Crystal record: WHfTiVO8 (P2)

WHfTiVO8 was modelled from WTi2VO8 (C222; itself made from TiO2 by substitution) by replacing 50% of the Ti by Hf in an ordered pattern.

How was it computed?
We optimised the atoms and lattice with plane-wave PBEsol in VASP, keeping the symmetry. For comparison we relaxed it with the machine-learned potential SevenNet-l3i5.

Computing times, on virtual CPUs of a shared server
Method | k-points | One run
PBEsol (VASP) | 7×7×6 | 4.2 min on 8 CPUs
TPSS (VASP) | 7×7×6 | 5.9 min on 12 CPUs
SevenNet-l3i5 | n/a | under 1 s on 1 CPU
One run is the wall time to compute the 12-atom cell from scratch, at fixed geometry with those k-points, plus any analysis of its bands, orbitals and charges, which differs between methods.

PBEsol often misses the gap of magnetic compounds like this one. The density of states is a broadened average over interpolated bands, and can be 20% or more from the value at the Fermi level itself. The spins were started parallel, and another order may lie lower.

Where are the atoms?
The crystal is monoclinic (P2). Its primitive cell in extended XYZ format, in Å:
12
Lattice="-4.8748 2.7095 0 4.9064 2.7661 0 0 0 -5.4739" pbc="T T T"
O 0.358 4.082 -4.088
O 2.899 2.715 -0.038
O -0.327 1.393 -4.088
O -2.868 2.761 -0.038
O 0.403 1.393 -1.396
O -1.963 2.747 -2.695
O -0.371 4.083 -1.396
O 1.994 2.729 -2.695
Hf -2.437 1.355 -4.153
Ti 2.453 1.383 -1.285
V 0 0 -0.03
W 0.016 2.738 -2.727

What is known of its stability?
At 0 K, SevenNet-l3i5 finds it unstable against strain.

What does the calculation predict?
Property | Method and value
Formation energy (eV/atom) | PBEsol gives −2.741
Spin moment per atom (μB) | PBEsol gives 0.23
Volume per atom (Å³) | PBEsol gives 12.22, SevenNet-l3i5 gives 12.97
Density of states within 0.4 eV of E_F (states/eV per atom) | PBEsol gives 0.52

It has no band gap in PBEsol, and the states at the Fermi level are mainly V d and W d.